Relaxed structures: LiNbO3

Biaxial strain was applied to LiNbO3 in the (10-10) plane. Positive strain is tensile. The atoms and the rest of the lattice relaxed, so that the only stress is the imposed one.

LiNbO3 (R-3), -1.2% biaxial strain in the (10-10) plane, relaxed in PBEsol (VASP):
{"group": "P-1", "cell": {"a": 5.13, "b": 5.207, "c": 5.539, "alpha": 61.97, "beta": 62.42, "gamma": 60.5}, "sites": [["Li", "2i", 0.3588, 0.3554, 0.9287], ["Nb", "2i", 0.1439, 0.1465, 0.5676], ["O", "2i", 0.0466, 0.4383, 0.7346], ["O", "2i", 0.218, 0.9588, 0.2644], ["O", "2i", 0.4375, 0.7827, 0.7372]]}

LiNbO3 (R-3), +1.2% biaxial strain in the (10-10) plane, relaxed in PBEsol (VASP):
{"group": "P-1", "cell": {"a": 5.178, "b": 5.183, "c": 5.638, "alpha": 90.92, "beta": 117.17, "gamma": 119.05}, "sites": [["Li", "2i", 0.2858, 0.6451, 0.9304], ["Nb", "2i", 0.2898, 0.1469, 0.4348], ["O", "2i", 0.1704, 0.9564, 0.7306], ["O", "2i", 0.2279, 0.7872, 0.2666], ["O", "2i", 0.4829, 0.4365, 0.2682]]}

LiNbO3 (R-3), +2.4% biaxial strain in the (10-10) plane, relaxed in PBEsol (VASP):
{"group": "P-1", "cell": {"a": 5.163, "b": 5.177, "c": 5.68, "alpha": 91.97, "beta": 116.53, "gamma": 118.11}, "sites": [["Li", "2i", 0.2857, 0.6489, 0.9305], ["Nb", "2i", 0.2911, 0.1494, 0.4363], ["O", "2i", 0.1671, 0.9559, 0.7271], ["O", "2i", 0.2338, 0.7906, 0.267], ["O", "2i", 0.4846, 0.4337, 0.2706]]}

LiNbO3 (R-3), +2.4% biaxial strain in the (10-10) plane, other dimensions held, relaxed in PBEsol (VASP):
{"group": "P-1", "cell": {"a": 5.224, "b": 5.224, "c": 5.687, "alpha": 63.01, "beta": 63.01, "gamma": 61.18}, "sites": [["Li", "2i", 0.3521, 0.3578, 0.9316], ["Nb", "2i", 0.148, 0.1456, 0.5637], ["O", "2i", 0.0425, 0.4402, 0.7283], ["O", "2i", 0.2057, 0.9637, 0.2689], ["O", "2i", 0.4366, 0.7914, 0.7294]]}
